Computed properties of YAgTiS4 (Imma)

This crystal was modelled from YAgHfS4 (Imma) by replacing Hf by Ti.

The geometry is from r2SCAN (our DFT code, 500 eV cutoff) under symmetry constraints. Single-point runs followed with G0W0@r2SCAN (VASP). Values from PBEsol (our DFT code) follow a separate relaxation.

Computing times, on virtual CPUs of a shared AMD EPYC server
Method | k-points | One run
r2SCAN (our DFT code) | 5×5×5 | 97 s on 1 CPU
PBEsol (our DFT code) | 5×5×5 | 68 s on 1 CPU
HISS (our DFT code) | 3×3×3 | 56 s on 2 CPUs
HSE06 (VASP) | 3×3×3 | not given
G0W0@r2SCAN (VASP) | 2×2×2 | not given
One run is the wall time to compute the 14-atom cell from scratch, at fixed geometry with those k-points, plus any analysis of its bands, orbitals and charges, which differs between methods.

The G0W0@r2SCAN gap is rough, as its basis and k-mesh aren't fully converged. The formation energy's elemental references include the S8 molecule.

Orthorhombic, Imma (No. 74), with a = 7.317 Å, b = 7.834 Å, c = 10.792 Å
S 8h (0, 0.035, 0.2516), 8i (0.249, 1/4, 0.0251)
Y 4a (0, 0, 0)
Ag 4e (0, 1/4, 0.6362)
Ti 4c (1/4, 1/4, 1/4)

Y has 6 S at 2.69 to 2.73 Å; Ti has 6 S at 2.43 to 2.49 Å; Ag has 4 S at 2.53 to 2.54 Å.

At 0 K, PBEsol finds it unstable, with imaginary vibration at the zone centre (down to 70i cm⁻¹).

Property | Method and value
Band gap (eV) | r2SCAN gives 0.18, G0W0@r2SCAN gives 0.90, PBEsol gives 0.00
Formation energy (eV/atom) | r2SCAN gives −1.542, PBEsol gives −1.348
Volume per atom (Å³) | r2SCAN gives 22.10, PBEsol gives 21.21
Bulk modulus (GPa) | PBEsol gives 74
Shear modulus (GPa) | PBEsol gives 25
Debye temperature from elasticity (K) | PBEsol gives 295

The r2SCAN gap is so narrow that the bands may be crossed or inverted. The hybrid HISS in our DFT code disagrees on the band gap, giving 1.17 eV.